Relaxed structures: MgPt2Ga2

In MgPt2Ga2, a fraction x of the Ga atoms was replaced by Al. Every composition used one cell of 20 atoms with 8 of these sites, and the atoms and the lattice relaxed.

MgPt2Ga2 (Pmmn), relaxed in r2SCAN (VASP) (doubtful: the k-mesh, or the interpolation on it, may be too coarse):
{"group": "Pmmn", "origin": 2, "cell": {"a": 4.017, "b": 4.297, "c": 9.687}, "sites": [["Ga", "2a", 0.25, 0.25, 0.1752], ["Ga", "2a", 0.25, 0.25, 0.5092], ["Mg", "2a", 0.25, 0.25, 0.8142], ["Pt", "2b", 0.25, 0.75, 0.6539], ["Pt", "2b", 0.25, 0.75, 0.9968]]}

MgPt2Ga2 (Pmmn), relaxed in PBEsol (VASP) (doubtful: the k-mesh, or the interpolation on it, may be too coarse):
{"group": "Pmmn", "origin": 2, "cell": {"a": 3.988, "b": 4.286, "c": 9.702}, "sites": [["Ga", "2a", 0.25, 0.25, 0.1753], ["Ga", "2a", 0.25, 0.25, 0.5096], ["Mg", "2a", 0.25, 0.25, 0.8136], ["Pt", "2b", 0.25, 0.75, 0.6538], ["Pt", "2b", 0.25, 0.75, 0.9959]]}

MgPt2AlGa (Fmm2), relaxed in PBEsol (VASP) (doubtful: the k-mesh, or the interpolation on it, may be too coarse):
{"group": "Fmm2", "cell": {"a": 8.139, "b": 8.603, "c": 18.887}, "sites": [["Al", "4a", 0, 0, 0.4159], ["Al", "4a", 0, 0, 0.748], ["Al", "8b", 0.25, 0.25, 0.0862], ["Ga", "4a", 0, 0, 0.2467], ["Ga", "4a", 0, 0, 0.9109], ["Ga", "8b", 0.25, 0.25, 0.2525], ["Mg", "4a", 0, 0, 0.094], ["Mg", "4a", 0, 0, 0.5918], ["Mg", "8b", 0.25, 0.25, 0.4071], ["Pt", "8c", 0, 0.2468, 0.6716], ["Pt", "8c", 0, 0.249, 0.5025], ["Pt", "8d", 0.2479, 0, 0.3274], ["Pt", "8d", 0.248, 0, 0.999]]}

Mg2Pt4Al3Ga (Pmm2), relaxed in r2SCAN (VASP) (doubtful: the k-mesh, or the interpolation on it, may be too coarse):
{"group": "Pmm2", "cell": {"a": 4.195, "b": 4.309, "c": 9.189}, "sites": [["Al", "1a", 0, 0, 0.5029], ["Al", "1a", 0, 0, 0.8294], ["Al", "1d", 0.5, 0.5, 0.171], ["Ga", "1d", 0.5, 0.5, 0.4988], ["Mg", "1a", 0, 0, 0.1828], ["Mg", "1d", 0.5, 0.5, 0.8158], ["Pt", "1b", 0, 0.5, 0.0001], ["Pt", "1b", 0, 0.5, 0.3447], ["Pt", "1c", 0.5, 0, 0.6551], ["Pt", "1c", 0.5, 0, 0.9993]]}

Mg2Pt4Al3Ga (Pmm2), relaxed in PBEsol (VASP) (doubtful: the k-mesh, or the interpolation on it, may be too coarse):
{"group": "Pmm2", "cell": {"a": 4.112, "b": 4.3, "c": 9.337}, "sites": [["Al", "1a", 0, 0, 0.4987], ["Al", "1a", 0, 0, 0.8286], ["Al", "1d", 0.5, 0.5, 0.1719], ["Ga", "1d", 0.5, 0.5, 0.5032], ["Mg", "1a", 0, 0, 0.1842], ["Mg", "1d", 0.5, 0.5, 0.8143], ["Pt", "1b", 0, 0.5, 0.0025], ["Pt", "1b", 0, 0.5, 0.3441], ["Pt", "1c", 0.5, 0, 0.6557], ["Pt", "1c", 0.5, 0, 0.9968]]}

MgPt2Al2 (Pmmn), relaxed in r2SCAN (VASP) (doubtful: the k-mesh, or the interpolation on it, may be too coarse):
{"group": "Pmmn", "origin": 2, "cell": {"a": 4.201, "b": 4.289, "c": 9.2}, "sites": [["Al", "2a", 0.25, 0.25, 0.1714], ["Al", "2a", 0.25, 0.25, 0.4964], ["Mg", "2a", 0.25, 0.25, 0.8167], ["Pt", "2b", 0.25, 0.75, 0.6534], ["Pt", "2b", 0.25, 0.75, 0.9988]]}

MgPt2Al2 (Pmmn), relaxed in PBEsol (VASP) (doubtful: the k-mesh, or the interpolation on it, may be too coarse):
{"group": "Pmmn", "origin": 2, "cell": {"a": 4.129, "b": 4.281, "c": 9.334}, "sites": [["Al", "2a", 0.25, 0.25, 0.172], ["Al", "2a", 0.25, 0.25, 0.5], ["Mg", "2a", 0.25, 0.25, 0.8154], ["Pt", "2b", 0.25, 0.75, 0.6539], ["Pt", "2b", 0.25, 0.75, 0.9967]]}
